BaCaCu4O4 (I-4m2)

This crystal was built from SrCu2O2 (I41/amd) by replacing 50% of the Sr by Ba in an ordered pattern, then replacing Sr by Ca.

VASP relaxed the cell in PBEsol, with PBE PAW potentials (O, Ca_sv, Cu, Ba_sv), a 520 eV cutoff, Gaussian smearing of 0.02 eV. That geometry also served for MS2 (VASP). A copy was also relaxed with the machine-learned potential MACE-MPA-0+D3(BJ).

Computing times, on virtual CPUs of a shared server
Method | k-points | One run
PBEsol (VASP) | 6×6×6 | 2.3 min on 2 CPUs
MS2 (VASP) | 6×6×6 | 14 min on 2 CPUs
MACE-MPA-0+D3(BJ) | n/a | under 1 s on 1 CPU
One run is the wall time to compute the 10-atom cell from scratch, at fixed geometry with those k-points, plus any analysis of its bands, orbitals and charges, which differs between methods.

A machine-learned potential finds that this structure, once disturbed, distorts and gains at least 13 meV per atom.

The crystal is tetragonal (I-4m2). Its primitive cell in POSCAR format:
BaCaCu4O4
1.0
-2.7637 2.7637 4.8418
2.7637 -2.7637 4.8418
2.7637 2.7637 -4.8418
O Cu Ba Ca
4 4 1 1
Direct
0.2664 0.2664 0
0.9832 0.4832 0.5
0.5168 0.0168 0.5
0.7336 0.7336 0
0.8562 0.6005 0.7443
0.888 0.1438 0.7443
0.8562 0.112 0.2557
0.3995 0.1438 0.2557
0.25 0.75 0.5
0.5 0.5 0

Ba has 6 O at 2.58 to 2.77 Å.

At 0 K, MACE-MPA-0+D3(BJ) finds it unstable, with imaginary vibration at the zone centre (down to 136i cm⁻¹).

Property | PBEsol | MACE-MPA-0+D3(BJ) | MS2
Band gap (eV) | 1.50 | n/a | 1.52
Formation energy (eV/atom) | −1.377 | −1.426 | n/a
Volume per atom (Å³) | 14.79 | 14.86 | n/a
Harmonic-mean electron mass (m_e) | 0.368 | n/a | 0.374
Harmonic-mean hole mass (m_e) | 3.48 | n/a | 2.67

In PBEsol the gap is indirect; the valence edge is mainly Cu d; the conduction edge is mainly Ba d, Cu p and Ca d.